Relaxed structures: Ge2Si3

Biaxial strain was applied to Ge2Si3 in the (0001) plane. Positive strain is tensile. Indices refer to the conventional cell of the ordered crystal (R3m). On the cubic axes of the simpler crystal in which Si and Ge aren't told apart, (0001) is of the type {111}. The atoms and the rest of the lattice relaxed, so that the only stress is the imposed one.

Ge2Si3 (R3m), -2.4% biaxial strain in the (0001) plane, relaxed in PBE (Quantum ESPRESSO):
{"group": "R3m", "cell": {"a": 3.847, "c": 48.722}, "sites": [["Ge", "3a", 0, 0, 0.1014], ["Ge", "3a", 0, 0, 0.5016], ["Ge", "3a", 0, 0, 0.6984], ["Ge", "3a", 0, 0, 0.7492], ["Si", "3a", 0, 0, 0.1508], ["Si", "3a", 0, 0, 0.2992], ["Si", "3a", 0, 0, 0.3477], ["Si", "3a", 0, 0, 0.5513], ["Si", "3a", 0, 0, 0.9009], ["Si", "3a", 0, 0, 0.9495]]}

Ge2Si3 (R3m), -1.2% biaxial strain in the (0001) plane, relaxed in PBE (Quantum ESPRESSO):
{"group": "R3m", "cell": {"a": 3.894, "c": 48.486}, "sites": [["Ge", "3a", 0, 0, 0.1012], ["Ge", "3a", 0, 0, 0.5014], ["Ge", "3a", 0, 0, 0.6982], ["Ge", "3a", 0, 0, 0.7493], ["Si", "3a", 0, 0, 0.151], ["Si", "3a", 0, 0, 0.299], ["Si", "3a", 0, 0, 0.3478], ["Si", "3a", 0, 0, 0.5515], ["Si", "3a", 0, 0, 0.9008], ["Si", "3a", 0, 0, 0.9497]]}

Ge2Si3 (R3m), +1.2% biaxial strain in the (0001) plane, relaxed in PBE (Quantum ESPRESSO):
{"group": "R3m", "cell": {"a": 3.989, "c": 48.061}, "sites": [["Ge", "3a", 0, 0, 0.2503], ["Ge", "3a", 0, 0, 0.3021], ["Ge", "3a", 0, 0, 0.4988], ["Ge", "3a", 0, 0, 0.8991], ["Si", "3a", 0, 0, 0.0501], ["Si", "3a", 0, 0, 0.0994], ["Si", "3a", 0, 0, 0.4482], ["Si", "3a", 0, 0, 0.652], ["Si", "3a", 0, 0, 0.7012], ["Si", "3a", 0, 0, 0.8488]]}

Ge2Si3 (R3m), +2.4% biaxial strain in the (0001) plane, relaxed in PBE (Quantum ESPRESSO):
{"group": "R3m", "cell": {"a": 4.036, "c": 47.869}, "sites": [["Ge", "3a", 0, 0, 0.2502], ["Ge", "3a", 0, 0, 0.3022], ["Ge", "3a", 0, 0, 0.499], ["Ge", "3a", 0, 0, 0.8992], ["Si", "3a", 0, 0, 0.0499], ["Si", "3a", 0, 0, 0.0995], ["Si", "3a", 0, 0, 0.4481], ["Si", "3a", 0, 0, 0.6518], ["Si", "3a", 0, 0, 0.7013], ["Si", "3a", 0, 0, 0.8487]]}

Ge2Si3 (R3m), +2.4% biaxial strain in the (0001) plane, other dimensions held, relaxed in PBE (Quantum ESPRESSO):
{"group": "R3m", "cell": {"a": 4.036, "c": 48.253}, "sites": [["Ge", "3a", 0, 0, 0.2503], ["Ge", "3a", 0, 0, 0.3022], ["Ge", "3a", 0, 0, 0.4989], ["Ge", "3a", 0, 0, 0.8992], ["Si", "3a", 0, 0, 0.05], ["Si", "3a", 0, 0, 0.0994], ["Si", "3a", 0, 0, 0.4482], ["Si", "3a", 0, 0, 0.6519], ["Si", "3a", 0, 0, 0.7012], ["Si", "3a", 0, 0, 0.8487]]}
